Relaxed structures: BaMg2AuSi

Films of BaMg2AuSi with (100) faces were cut to different thicknesses. Each has the bulk's composition, and bare surfaces. Indices refer to the conventional cell of the ordered crystal (I4mm). The in-plane lattice was held at the bulk's, and all atoms relaxed.

BaMg2AuSi (I4mm), relaxed in PBEsol:
{"group": "I4mm", "cell": {"a": 4.547, "c": 11.527}, "sites": [["Au", "2a", 0, 0, 0.6168], ["Ba", "2a", 0, 0, 0.9997], ["Mg", "4b", 0, 0.5, 0.2591], ["Si", "2a", 0, 0, 0.3969]]}

The (100) surface of BaMg2AuSi (I4mm), 4.5 Å film, relaxed in r2SCAN:
10
Lattice="4.5795 0 0 0 11.669 0 0 0 15.2735" pbc="T T F"
Ba 2.29 5.723 6.199
Mg 0 9.063 6.439
Mg 0 2.43 6.777
Au 2.29 10.423 6.889
Si 2.29 1.166 7.118
Si 0 7.001 8.155
Au 0 4.589 8.384
Mg 2.29 8.265 8.497
Mg 2.29 3.228 8.834
Ba 0 11.558 9.075

The (100) surface of BaMg2AuSi (I4mm), 4.5 Å film, relaxed in PBEsol:
10
Lattice="4.5471 0 0 0 11.5261 0 0 0 15.2735" pbc="T T F"
Ba 2.274 5.696 6.287
Mg 0 8.909 6.446
Mg 0 2.432 6.681
Au 2.274 10.27 6.867
Si 2.274 1.144 7.036
Si 0 6.907 8.238
Au 0 4.507 8.406
Mg 2.274 8.195 8.592
Mg 2.274 3.146 8.828
Ba 0 11.459 8.986

The (100) surface of BaMg2AuSi (I4mm), 6.8 Å film, relaxed in r2SCAN:
15
Lattice="4.5795 0 0 0 11.669 0 0 0 17.5471" pbc="T T F"
Si 2.29 1.262 6.539
Mg 0 2.571 6.506
Ba 2.29 5.772 6.536
Mg 0 8.854 6.581
Au 2.29 10.411 6.639
Mg 2.29 2.792 8.774
Au 0 4.441 8.774
Si 0 7.001 8.774
Mg 2.29 8.619 8.774
Ba 0 11.656 8.774
Au 2.29 10.411 10.908
Si 2.29 1.262 11.008
Mg 0 2.571 11.041
Ba 2.29 5.772 11.011
Mg 0 8.854 10.967

The (100) surface of BaMg2AuSi (I4mm), 6.8 Å film, relaxed in PBEsol:
15
Lattice="4.5471 0 0 0 11.5261 0 0 0 17.5471" pbc="T T F"
Mg 0 2.568 6.517
Si 2.274 1.228 6.552
Ba 2.274 5.718 6.578
Mg 0 8.745 6.581
Au 2.274 10.28 6.654
Mg 2.274 2.762 8.774
Au 0 4.376 8.774
Si 0 6.883 8.774
Mg 2.274 8.509 8.774
Ba 0 11.515 8.774
Au 2.274 10.28 10.894
Si 2.274 1.228 10.996
Mg 0 2.568 11.03
Ba 2.274 5.718 10.969
Mg 0 8.745 10.966

The (100) surface of BaMg2AuSi (I4mm), 9.1 Å film, relaxed in r2SCAN:
20
Lattice="4.5795 0 0 0 11.669 0 0 0 19.8206" pbc="T T F"
Ba 2.29 5.676 6.469
Mg 0 8.984 6.539
Mg 0 2.554 6.563
Si 2.29 1.312 6.709
Au 2.29 10.51 6.665
Si 0 6.98 8.465
Mg 2.29 8.619 8.658
Au 0 4.362 8.755
Ba 0 0.012 8.933
Mg 2.29 2.766 8.951
Ba 2.29 5.846 10.887
Mg 0 8.601 10.869
Au 2.29 10.196 11.066
Mg 0 2.785 11.162
Si 2.29 1.145 11.355
Si 0 7.147 13.111
Au 0 4.676 13.155
Mg 2.29 3.149 13.282
Mg 2.29 8.388 13.257
Ba 0 11.511 13.352

The (100) surface of BaMg2AuSi (I4mm), 9.1 Å film, relaxed in PBEsol:
20
Lattice="4.5471 0 0 0 11.5261 0 0 0 19.8206" pbc="T T F"
Ba 2.274 5.638 6.516
Mg 0 2.554 6.571
Mg 0 8.845 6.55
Si 2.274 1.277 6.712
Au 2.274 10.363 6.679
Si 0 6.872 8.509
Mg 2.274 8.516 8.699
Au 0 4.329 8.754
Ba 0 0.01 8.912
Mg 2.274 2.737 8.945
Ba 2.274 5.773 10.909
Mg 0 8.5 10.876
Mg 0 2.753 11.122
Au 2.274 10.092 11.067
Si 2.274 1.109 11.312
Au 0 4.6 13.142
Si 0 7.04 13.109
Mg 2.274 8.317 13.249
Mg 2.274 3.082 13.27
Ba 0 11.401 13.304
